Relaxed structures: YScGa2N4

In YScGa2N4, every Ga atom was replaced by Al or In. Each began in the structure of YScGa2N4, and the atoms and the lattice relaxed within its symmetry.

YScGa2N4 (I-4m2), unstable to distortion according to a learned potential, relaxed in PBEsol (VASP):
{"group": "I-4m2", "cell": {"a": 4.653, "c": 8.422}, "sites": [["Ga", "2b", 0, 0, 0.5], ["Ga", "2d", 0, 0.5, 0.75], ["N", "4e", 0, 0, 0.2687], ["N", "4f", 0, 0.5, 0.5082], ["Sc", "2c", 0, 0.5, 0.25], ["Y", "2a", 0, 0, 0]]}

YScGa2N4 (I-4m2), unstable to distortion according to a learned potential, relaxed in r2SCAN (VASP):
{"group": "I-4m2", "cell": {"a": 4.671, "c": 8.47}, "sites": [["Ga", "2b", 0, 0, 0.5], ["Ga", "2d", 0, 0.5, 0.75], ["N", "4e", 0, 0, 0.2692], ["N", "4f", 0, 0.5, 0.5093], ["Sc", "2c", 0, 0.5, 0.25], ["Y", "2a", 0, 0, 0]]}

YScGa2N4 (I-4m2), unstable to distortion according to a learned potential, relaxed in LDA (Quantum ESPRESSO):
{"group": "I-4m2", "cell": {"a": 4.61, "c": 8.362}, "sites": [["Ga", "2b", 0, 0, 0.5], ["Ga", "2d", 0, 0.5, 0.75], ["N", "4e", 0, 0, 0.2688], ["N", "4f", 0, 0.5, 0.5079], ["Sc", "2c", 0, 0.5, 0.25], ["Y", "2a", 0, 0, 0]]}

YScAl2N4 (I-4m2), unstable to distortion according to a learned potential, relaxed in HSE06 (VASP):
{"group": "I-4m2", "cell": {"a": 4.544, "c": 8.427}, "sites": [["Al", "2b", 0, 0, 0.5], ["Al", "2d", 0, 0.5, 0.75], ["N", "4e", 0, 0, 0.2716], ["N", "4f", 0, 0.5, 0.5141], ["Sc", "2c", 0, 0.5, 0.25], ["Y", "2a", 0, 0, 0]]}

YScAl2N4 (I-4m2), unstable to distortion according to a learned potential, relaxed in PBEsol (VASP):
{"group": "I-4m2", "cell": {"a": 4.537, "c": 8.437}, "sites": [["Al", "2b", 0, 0, 0.5], ["Al", "2d", 0, 0.5, 0.75], ["N", "4e", 0, 0, 0.2709], ["N", "4f", 0, 0.5, 0.5129], ["Sc", "2c", 0, 0.5, 0.25], ["Y", "2a", 0, 0, 0]]}

YScAl2N4 (I-4m2), unstable to distortion according to a learned potential, relaxed in r2SCAN (VASP):
{"group": "I-4m2", "cell": {"a": 4.559, "c": 8.451}, "sites": [["Al", "2b", 0, 0, 0.5], ["Al", "2d", 0, 0.5, 0.75], ["N", "4e", 0, 0, 0.2722], ["N", "4f", 0, 0.5, 0.5147], ["Sc", "2c", 0, 0.5, 0.25], ["Y", "2a", 0, 0, 0]]}

YScIn2N4 (I-4m2), relaxed in HSE06 (VASP):
{"group": "I-4m2", "cell": {"a": 4.711, "c": 9.208}, "sites": [["In", "2b", 0, 0, 0.5], ["In", "2d", 0, 0.5, 0.75], ["N", "4e", 0, 0, 0.2546], ["N", "4f", 0, 0.5, 0.0077], ["Sc", "2c", 0, 0.5, 0.25], ["Y", "2a", 0, 0, 0]]}

YScIn2N4 (I-4m2), relaxed in PBEsol (VASP):
{"group": "I-4m2", "cell": {"a": 4.71, "c": 9.186}, "sites": [["In", "2b", 0, 0, 0.5], ["In", "2d", 0, 0.5, 0.75], ["N", "4e", 0, 0, 0.2541], ["N", "4f", 0, 0.5, 0.0091], ["Sc", "2c", 0, 0.5, 0.25], ["Y", "2a", 0, 0, 0]]}

YScIn2N4 (I-4m2), relaxed in LDA (Quantum ESPRESSO):
{"group": "I-4m2", "cell": {"a": 4.666, "c": 9.097}, "sites": [["In", "2b", 0, 0, 0.5], ["In", "2d", 0, 0.5, 0.75], ["N", "4e", 0, 0, 0.2547], ["N", "4f", 0, 0.5, 0.0092], ["Sc", "2c", 0, 0.5, 0.25], ["Y", "2a", 0, 0, 0]]}

YScIn2N4 (I-4m2), held on the lattice of YScGa2N4, relaxed in HSE06 (VASP):
{"group": "I-4m2", "cell": {"a": 4.656, "c": 8.441}, "sites": [["In", "2b", 0, 0, 0.5], ["In", "2d", 0, 0.5, 0.75], ["N", "4e", 0, 0, 0.2559], ["N", "4f", 0, 0.5, 0.0046], ["Sc", "2c", 0, 0.5, 0.25], ["Y", "2a", 0, 0, 0]]}

YScIn2N4 (I-4m2), held on the lattice of YScGa2N4, relaxed in PBEsol (VASP):
{"group": "I-4m2", "cell": {"a": 4.653, "c": 8.422}, "sites": [["In", "2b", 0, 0, 0.5], ["In", "2d", 0, 0.5, 0.75], ["N", "4e", 0, 0, 0.2557], ["N", "4f", 0, 0.5, 0.0053], ["Sc", "2c", 0, 0.5, 0.25], ["Y", "2a", 0, 0, 0]]}

YScIn2N4 (I-4m2), held on the lattice of YScGa2N4, relaxed in r2SCAN (VASP):
{"group": "I-4m2", "cell": {"a": 4.671, "c": 8.471}, "sites": [["In", "2b", 0, 0, 0.5], ["In", "2d", 0, 0.5, 0.75], ["N", "4e", 0, 0, 0.256], ["N", "4f", 0, 0.5, 0.0046], ["Sc", "2c", 0, 0.5, 0.25], ["Y", "2a", 0, 0, 0]]}
